Relaxed structures: CrAl2

In CrAl2, the spins of the Cr atoms were started parallel, alternating in sign from one plane of Cr to the next, or absent. Indices refer to the conventional cell of the ordered crystal (Pnma). The atoms, the lattice and the sizes of the moments relaxed in each state.

CrAl2 (Pnma), spins ferromagnetic, relaxed in PBEsol (VASP):
{"group": "Pnma", "cell": {"a": 5.179, "b": 3.915, "c": 8.18}, "sites": [["Al", "4c", 0.1193, 0.25, 0.2164], ["Al", "4c", 0.146, 0.25, 0.5586], ["Cr", "4c", 0.1441, 0.25, 0.8804]]}

CrAl2 (Pnma), spins ferromagnetic, relaxed in SOGGA (VASP):
{"group": "Pnma", "cell": {"a": 5.175, "b": 3.912, "c": 8.155}, "sites": [["Al", "4c", 0.1197, 0.25, 0.217], ["Al", "4c", 0.1455, 0.25, 0.5588], ["Cr", "4c", 0.1433, 0.25, 0.881]]}

CrAl2 (Pnma), spins alternating (010) planes, relaxed in r2SCAN (VASP):
{"group": "Pnma", "cell": {"a": 5.481, "b": 3.871, "c": 8.347}, "sites": [["Al", "4c", 0.1272, 0.25, 0.7579], ["Al", "4c", 0.1285, 0.25, 0.4232], ["Cr", "4c", 0.1222, 0.25, 0.0947]]}

CrAl2 (Pnma), spins alternating (010) planes, relaxed in PBEsol (VASP):
{"group": "Pnma", "cell": {"a": 5.196, "b": 3.923, "c": 8.18}, "sites": [["Al", "4c", 0.1194, 0.25, 0.7162], ["Al", "4c", 0.1455, 0.25, 0.0573], ["Cr", "4c", 0.1448, 0.25, 0.3778]]}

CrAl2 (Pnma), spins alternating (010) planes, relaxed in SOGGA (VASP):
{"group": "Pnma", "cell": {"a": 5.193, "b": 3.92, "c": 8.157}, "sites": [["Al", "4c", 0.1197, 0.25, 0.7831], ["Al", "4c", 0.1449, 0.25, 0.4423], ["Cr", "4c", 0.144, 0.25, 0.1215]]}

CrAl2 (Pnma), no spin, relaxed in r2SCAN (VASP):
{"group": "Pnma", "cell": {"a": 5.369, "b": 3.67, "c": 8.232}, "sites": [["Al", "4c", 0.1189, 0.25, 0.2278], ["Al", "4c", 0.1389, 0.25, 0.5676], ["Cr", "4c", 0.1441, 0.25, 0.8883]]}

CrAl2 (Pnma), no spin, relaxed in PBEsol (VASP):
{"group": "Pnma", "cell": {"a": 5.361, "b": 3.669, "c": 8.243}, "sites": [["Al", "4c", 0.119, 0.25, 0.228], ["Al", "4c", 0.1397, 0.25, 0.5672], ["Cr", "4c", 0.1425, 0.25, 0.8886]]}

CrAl2 (Pnma), no spin, relaxed in SOGGA (VASP):
{"group": "Pnma", "cell": {"a": 5.363, "b": 3.658, "c": 8.228}, "sites": [["Al", "4c", 0.1191, 0.25, 0.2292], ["Al", "4c", 0.1391, 0.25, 0.5679], ["Cr", "4c", 0.1414, 0.25, 0.8898]]}
